Relaxed structures: Cu10Sn3

In Cu10Sn3, one Cu atom in 20 (site 1 of 4) was replaced by Ni, Ag or Au. All runs used one cell of 26 atoms, in which the atoms and the lattice relaxed.

Ni substituting for Cu (site 1 of 4) in Cu10Sn3 (P63/m), 1 in 20, relaxed in r2SCAN:
{"group": "P-3", "cell": {"a": 7.247, "c": 7.862}, "sites": [["Cu", "1b", 0, 0, 0.5], ["Cu", "2d", "1/3", "2/3", 0.2587], ["Cu", "2d", "1/3", "2/3", 0.5863], ["Cu", "2d", "1/3", "2/3", 0.9262], ["Cu", "6g", 0.0278, 0.3569, 0.4211], ["Cu", "6g", 0.028, 0.3622, 0.0871], ["Ni", "1a", 0, 0, 0], ["Sn", "6g", 0.0215, 0.309, 0.7554]]}

Ni substituting for Cu (site 1 of 4) in Cu10Sn3 (P63/m), 1 in 20, relaxed in PBEsol:
{"group": "P-3", "cell": {"a": 7.21, "c": 7.833}, "sites": [["Cu", "1b", 0, 0, 0.5], ["Cu", "2d", "1/3", "2/3", 0.2581], ["Cu", "2d", "1/3", "2/3", 0.586], ["Cu", "2d", "1/3", "2/3", 0.9253], ["Cu", "6g", 0.0286, 0.358, 0.4213], ["Cu", "6g", 0.0289, 0.3634, 0.0866], ["Ni", "1a", 0, 0, 0], ["Sn", "6g", 0.0223, 0.307, 0.7553]]}

Ni substituting for Cu (site 1 of 4) in Cu10Sn3 (P63/m), 1 in 20, relaxed in HSE06:
{"group": "P-3", "cell": {"a": 7.33, "c": 7.902}, "sites": [["Cu", "1b", 0, 0, 0.5], ["Cu", "2d", "1/3", "2/3", 0.2593], ["Cu", "2d", "1/3", "2/3", 0.5907], ["Cu", "2d", "1/3", "2/3", 0.924], ["Cu", "6g", 0.0262, 0.3557, 0.421], ["Cu", "6g", 0.0263, 0.3607, 0.0873], ["Ni", "1a", 0, 0, 0], ["Sn", "6g", 0.0189, 0.3067, 0.7559]]}

Ag substituting for Cu (site 1 of 4) in Cu10Sn3 (P63/m), 1 in 20, relaxed in r2SCAN:
{"group": "P-3", "cell": {"a": 7.333, "c": 7.877}, "sites": [["Ag", "1a", 0, 0, 0], ["Cu", "1b", 0, 0, 0.5], ["Cu", "2d", "1/3", "2/3", 0.254], ["Cu", "2d", "1/3", "2/3", 0.5765], ["Cu", "2d", "1/3", "2/3", 0.9241], ["Cu", "6g", 0.0271, 0.3544, 0.4165], ["Cu", "6g", 0.0293, 0.367, 0.0881], ["Sn", "6g", 0.023, 0.323, 0.7494]]}

Ag substituting for Cu (site 1 of 4) in Cu10Sn3 (P63/m), 1 in 20, relaxed in PBEsol:
{"group": "P-3", "cell": {"a": 7.289, "c": 7.849}, "sites": [["Ag", "1a", 0, 0, 0], ["Cu", "1b", 0, 0, 0.5], ["Cu", "2d", "1/3", "2/3", 0.2545], ["Cu", "2d", "1/3", "2/3", 0.5774], ["Cu", "2d", "1/3", "2/3", 0.924], ["Cu", "6g", 0.0279, 0.3556, 0.4173], ["Cu", "6g", 0.0299, 0.3679, 0.088], ["Sn", "6g", 0.0237, 0.3205, 0.7498]]}

Ag substituting for Cu (site 1 of 4) in Cu10Sn3 (P63/m), 1 in 20, relaxed in HSE06:
{"group": "P-3", "cell": {"a": 7.422, "c": 7.918}, "sites": [["Ag", "1a", 0, 0, 0], ["Cu", "1b", 0, 0, 0.5], ["Cu", "2d", "1/3", "2/3", 0.254], ["Cu", "2d", "1/3", "2/3", 0.5806], ["Cu", "2d", "1/3", "2/3", 0.9203], ["Cu", "6g", 0.0254, 0.353, 0.4161], ["Cu", "6g", 0.0275, 0.3649, 0.088], ["Sn", "6g", 0.02, 0.322, 0.7496]]}

Au substituting for Cu (site 1 of 4) in Cu10Sn3 (P63/m), 1 in 20, relaxed in r2SCAN:
{"group": "P-3", "cell": {"a": 7.324, "c": 7.897}, "sites": [["Au", "1a", 0, 0, 0], ["Cu", "1b", 0, 0, 0.5], ["Cu", "2d", "1/3", "2/3", 0.2539], ["Cu", "2d", "1/3", "2/3", 0.5757], ["Cu", "2d", "1/3", "2/3", 0.9232], ["Cu", "6g", 0.0274, 0.354, 0.4169], ["Cu", "6g", 0.0295, 0.3679, 0.0881], ["Sn", "6g", 0.0232, 0.3225, 0.7492]]}

Au substituting for Cu (site 1 of 4) in Cu10Sn3 (P63/m), 1 in 20, relaxed in PBEsol:
{"group": "P-3", "cell": {"a": 7.282, "c": 7.87}, "sites": [["Au", "1a", 0, 0, 0], ["Cu", "1b", 0, 0, 0.5], ["Cu", "2d", "1/3", "2/3", 0.2544], ["Cu", "2d", "1/3", "2/3", 0.5767], ["Cu", "2d", "1/3", "2/3", 0.9231], ["Cu", "6g", 0.0282, 0.3553, 0.4176], ["Cu", "6g", 0.0302, 0.3689, 0.0881], ["Sn", "6g", 0.0239, 0.3202, 0.7495]]}

Au substituting for Cu (site 1 of 4) in Cu10Sn3 (P63/m), 1 in 20, relaxed in HSE06:
{"group": "P-3", "cell": {"a": 7.409, "c": 7.936}, "sites": [["Au", "1a", 0, 0, 0], ["Cu", "1b", 0, 0, 0.5], ["Cu", "2d", "1/3", "2/3", 0.2543], ["Cu", "2d", "1/3", "2/3", 0.5807], ["Cu", "2d", "1/3", "2/3", 0.9196], ["Cu", "6g", 0.0258, 0.3527, 0.4168], ["Cu", "6g", 0.0279, 0.3657, 0.0881], ["Sn", "6g", 0.0201, 0.3208, 0.7498]]}
